Relaxed structures: SiC

A uniaxial stress strained SiC along [0001]. Positive strain is tensile. The atoms and the rest of the lattice relaxed, so that the only stress is the imposed one.

SiC (P63mc), -1% uniaxial strain along [0001], relaxed in PBEsol (Quantum ESPRESSO):
{"group": "P6_3mc", "cell": {"a": 3.081, "c": 9.975}, "sites": [["C", "2a", 0, 0, 0.0002], ["C", "2b", "1/3", "2/3", 0.2495], ["Si", "2a", 0, 0, 0.1882], ["Si", "2b", "1/3", "2/3", 0.4381]]}

SiC (P63mc), -2% uniaxial strain along [0001], relaxed in PBEsol (Quantum ESPRESSO):
{"group": "P6_3mc", "cell": {"a": 3.084, "c": 9.875}, "sites": [["C", "2a", 0, 0, 0.4998], ["C", "2b", "1/3", "2/3", 0.2491], ["Si", "2a", 0, 0, 0.1886], ["Si", "2b", "1/3", "2/3", 0.4384]]}

SiC (P63mc), -3% uniaxial strain along [0001], relaxed in PBEsol (Quantum ESPRESSO):
{"group": "P6_3mc", "cell": {"a": 3.088, "c": 9.774}, "sites": [["C", "2a", 0, 0, 0.4994], ["C", "2b", "1/3", "2/3", 0.2487], ["Si", "2a", 0, 0, 0.1891], ["Si", "2b", "1/3", "2/3", 0.4388]]}

SiC (P63mc), -3% uniaxial strain along [0001], other dimensions held, relaxed in PBEsol (Quantum ESPRESSO):
{"group": "P6_3mc", "cell": {"a": 3.078, "c": 9.774}, "sites": [["C", "2a", 0, 0, 0.4995], ["C", "2b", "1/3", "2/3", 0.2488], ["Si", "2a", 0, 0, 0.189], ["Si", "2b", "1/3", "2/3", 0.4387]]}
